Relaxed structures: Mn4N

Biaxial strain was applied to Mn4N in the (110) plane. Positive strain is tensile. The atoms and the rest of the lattice relaxed, so that the only stress is the imposed one.

Mn4N (Pm-3m), -1.5% biaxial strain in the (110) plane, spin-polarized, relaxed in PBEsol (VASP) (doubtful):
{"group": "Cmmm", "cell": {"a": 5.139, "b": 5.272, "c": 3.634}, "sites": [["Mn", "2a", 0, 0, 0], ["Mn", "2b", 0, 0.5, 0], ["Mn", "4f", 0.25, 0.25, 0.5], ["N", "2c", 0, 0.5, 0.5]]}

Mn4N (Pm-3m), -1.5% biaxial strain in the (110) plane, spin-polarized, relaxed in LDA (our DFT code):
{"group": "Cmmm", "cell": {"a": 5.072, "b": 5.201, "c": 3.587}, "sites": [["Mn", "2a", 0, 0, 0], ["Mn", "2b", 0, 0.5, 0], ["Mn", "4f", 0.25, 0.25, 0.5], ["N", "2c", 0, 0.5, 0.5]]}

Mn4N (Pm-3m), -1.5% biaxial strain in the (110) plane, spin-polarized, relaxed in r2SCAN (our DFT code) (doubtful):
{"group": "Cmmm", "cell": {"a": 5.547, "b": 5.699, "c": 3.922}, "sites": [["Mn", "2a", 0, 0, 0], ["Mn", "2b", 0, 0.5, 0], ["Mn", "4f", 0.25, 0.25, 0.5], ["N", "2c", 0, 0.5, 0.5]]}

Mn4N (Pm-3m), +1.5% biaxial strain in the (110) plane, spin-polarized, relaxed in PBEsol (VASP) (doubtful):
{"group": "Cmmm", "cell": {"a": 5.172, "b": 5.295, "c": 3.744}, "sites": [["Mn", "2a", 0, 0, 0], ["Mn", "2b", 0, 0.5, 0], ["Mn", "4f", 0.25, 0.25, 0.5], ["N", "2c", 0, 0.5, 0.5]]}

Mn4N (Pm-3m), +1.5% biaxial strain in the (110) plane, spin-polarized, relaxed in LDA (our DFT code):
{"group": "Cmmm", "cell": {"a": 5.103, "b": 5.227, "c": 3.696}, "sites": [["Mn", "2a", 0, 0, 0], ["Mn", "2b", 0, 0.5, 0], ["Mn", "4f", 0.25, 0.25, 0.5], ["N", "2c", 0, 0.5, 0.5]]}

Mn4N (Pm-3m), +1.5% biaxial strain in the (110) plane, spin-polarized, relaxed in r2SCAN (our DFT code) (doubtful):
{"group": "Cmmm", "cell": {"a": 5.576, "b": 5.716, "c": 4.042}, "sites": [["Mn", "2a", 0, 0, 0], ["Mn", "2b", 0, 0.5, 0], ["Mn", "4f", 0.25, 0.25, 0.5], ["N", "2c", 0, 0.5, 0.5]]}

Mn4N (Pm-3m), +3% biaxial strain in the (110) plane, spin-polarized, relaxed in PBEsol (VASP) (doubtful):
{"group": "Cmmm", "cell": {"a": 5.127, "b": 5.374, "c": 3.8}, "sites": [["Mn", "2a", 0, 0, 0], ["Mn", "2b", 0, 0.5, 0], ["Mn", "4f", 0.25, 0.25, 0.5], ["N", "2c", 0, 0.5, 0.5]]}

Mn4N (Pm-3m), +3% biaxial strain in the (110) plane, spin-polarized, relaxed in LDA (our DFT code):
{"group": "Cmmm", "cell": {"a": 5.059, "b": 5.304, "c": 3.751}, "sites": [["Mn", "2a", 0, 0, 0], ["Mn", "2b", 0, 0.5, 0], ["Mn", "4f", 0.25, 0.25, 0.5], ["N", "2c", 0, 0.5, 0.5]]}

Mn4N (Pm-3m), +3% biaxial strain in the (110) plane, spin-polarized, relaxed in r2SCAN (our DFT code) (doubtful):
{"group": "Cmmm", "cell": {"a": 5.535, "b": 5.8, "c": 4.102}, "sites": [["Mn", "2a", 0, 0, 0], ["Mn", "2b", 0, 0.5, 0], ["Mn", "4f", 0.25, 0.25, 0.5], ["N", "2c", 0, 0.5, 0.5]]}

Mn4N (Pm-3m), +3% biaxial strain in the (110) plane, other dimensions held, spin-polarized, relaxed in PBEsol (VASP) (doubtful):
{"group": "Cmmm", "cell": {"a": 5.217, "b": 5.374, "c": 3.8}, "sites": [["Mn", "2a", 0, 0, 0], ["Mn", "2b", 0, 0.5, 0], ["Mn", "4f", 0.25, 0.25, 0.5], ["N", "2c", 0, 0.5, 0.5]]}

Mn4N (Pm-3m), +3% biaxial strain in the (110) plane, other dimensions held, spin-polarized, relaxed in LDA (our DFT code) (doubtful):
{"group": "Cmmm", "cell": {"a": 5.15, "b": 5.304, "c": 3.751}, "sites": [["Mn", "2a", 0, 0, 0], ["Mn", "2b", 0, 0.5, 0], ["Mn", "4f", 0.25, 0.25, 0.5], ["N", "2c", 0, 0.5, 0.5]]}

Mn4N (Pm-3m), +3% biaxial strain in the (110) plane, other dimensions held, spin-polarized, relaxed in r2SCAN (our DFT code) (doubtful):
{"group": "Cmmm", "cell": {"a": 5.632, "b": 5.8, "c": 4.102}, "sites": [["Mn", "2a", 0, 0, 0], ["Mn", "2b", 0, 0.5, 0], ["Mn", "4f", 0.25, 0.25, 0.5], ["N", "2c", 0, 0.5, 0.5]]}
